Relaxed structures: HfSnS4

The amount of Sb in HfSnS4 was varied, by putting it in place of one Sn atom in cells of 54 and 24 atoms. In each cell the atoms and the lattice relaxed.

Sb substituting for Sn in HfSnS4 (P3m1), 11.1% Sb, spin-polarized, relaxed in PBE+D3(BJ) (GPAW):
{"group": "R3m", "cell": {"a": 10.91, "c": 35.017}, "sites": [["Hf", "9b", 0.2222, 0.1111, 0.5977], ["Hf", "9b", 0.2222, 0.1111, 0.2644], ["Hf", "9b", 0.2222, 0.4444, 0.5976], ["S", "3a", 0, 0, 0.3056], ["S", "3a", 0, 0, 0.6389], ["S", "3a", 0, 0, 0.9722], ["S", "9b", 0.1074, 0.5537, 0.7205], ["S", "9b", 0.1109, 0.5555, 0.5564], ["S", "9b", 0.1111, 0.2221, 0.2231], ["S", "9b", 0.1111, 0.2222, 0.5564], ["S", "9b", 0.1111, 0.5555, 0.3877], ["S", "9b", 0.1111, 0.5555, 0.0542], ["S", "9b", 0.2202, 0.4405, 0.8065], ["S", "9b", 0.2222, 0.1111, 0.4724], ["S", "9b", 0.2222, 0.1111, 0.806], ["S", "18c", 0, 0.3334, 0.3056], ["Sb", "3a", 0, 0, 0.0969], ["Sn", "3a", 0, 0, 0.43], ["Sn", "3a", 0, 0, 0.7635], ["Sn", "18c", 0.0007, 0.3333, 0.4301]]}

Sb substituting for Sn in HfSnS4 (P3m1), 25% Sb, spin-polarized, relaxed in PBE+D3(BJ) (GPAW):
{"group": "P3m1", "cell": {"a": 7.28, "c": 11.687}, "sites": [["Hf", "1c", "2/3", "1/3", 0.1261], ["Hf", "3d", 0.1667, 0.3334, 0.1267], ["S", "1a", 0, 0, 0.2502], ["S", "1b", "1/3", "2/3", 0.0035], ["S", "1b", "1/3", "2/3", 0.4965], ["S", "1c", "2/3", "1/3", 0.7502], ["S", "3d", 0.1703, 0.3406, 0.7525], ["S", "3d", 0.333, 0.1665, 0.0029], ["S", "3d", 0.3407, 0.1704, 0.4944], ["S", "3d", 0.5002, 0.0004, 0.2499], ["Sb", "1a", 0, 0, 0.6236], ["Sn", "3d", 0.5, 0, 0.6235]]}
